Magnetic moments of La2CrGa10 (I4/mmm)

The starting structure is that of La2NiGa10 (I4/mmm), with Ni replaced by Cr.

VASP relaxed the atoms and the lattice in PBE, with PBE PAW potentials (Cr_pv, Ga_d, La), a 520 eV cutoff, Gaussian smearing of 0.1 eV and 6×6×6 k-points along the computed cell's own vectors. The spins are collinear and spin–orbit coupling is left out, so no moment has an orbital part. An atom's moment is the part within a sphere round it, so the atoms' moments needn't add up to the cell's. In a test, such moments on V to Ni lay typically 0.2 to 0.4 μB from measured ordered moments. In a test, a search of spin orders like the one below ended with antiparallel spins for three in four known antiferromagnets, and with parallel ones for seven in eight ferromagnets.

Computing times, on virtual CPUs of a shared server
Method | k-points | Work | Runs | Total CPU time
PBE (VASP) | 6×6×6 | 1 cell of 13 atoms, relaxed | 8 | 13 h
A total includes any relaxation, mostly from another method's geometry, and further runs for band edges, spin states, other properties or references, whose cells and meshes can differ.

The PBE formation energy is against the pure elements, each relaxed by the same method, and has no fitted corrections. In a test on known compounds, such values lay typically 0.05 eV per atom from measured enthalpies, and over 0.18 in one case of ten. It doesn't show whether the crystal is stable against other compounds.

The crystal is tetragonal (I4/mmm). Its 13-atom cell in extended XYZ format, in Å:
13
Lattice="0 -4.3411 0 -4.3411 0 0 2.1705 -2.1705 -13.8985" pbc="T T T"
Cr -2.171 -2.171 0
Ga -2.171 -4.341 -6.949
Ga 0 -2.171 -6.949
Ga -2.171 -4.341 -12.446
Ga 0 -2.171 -12.446
Ga 0 -2.171 -1.452
Ga -2.171 -4.341 -1.452
Ga 0 -4.341 -3.007
Ga -2.171 -2.171 -10.892
Ga 0 -4.341 -5.484
Ga -2.171 -2.171 -8.414
La 0 -4.341 -9.843
La -2.171 -2.171 -4.056

Spin moments in μB, in the same order of atoms:
PBE: 2.63 0.00 0.00 −0.03 −0.03 −0.03 −0.03 0.01 0.01 0.00 0.00 −0.03 −0.03

Property | Method and value
Net spin moment of the 13-atom cell | PBE gives 2.64 μB
Formation energy | PBE gives −0.361 eV/atom
Volume | PBE gives 20.15 Å³ per atom

In PBE the state given has parallel spins, and no gap or one of under 0.1 eV. Its spins started with sizes of 3 μB on Cr. The crystal was first relaxed from a start with parallel spins, and two other patterns of signs were then tried at that geometry. The first state is the one given. The nearest other had antiparallel spins that cancel, and lay within 1 meV per atom of Cr of it, above or below. So small a difference leaves the true order open. The relaxation kept the symmetry of the atoms and their starting spins. Any distortions of under 0.02 Å were then averaged out.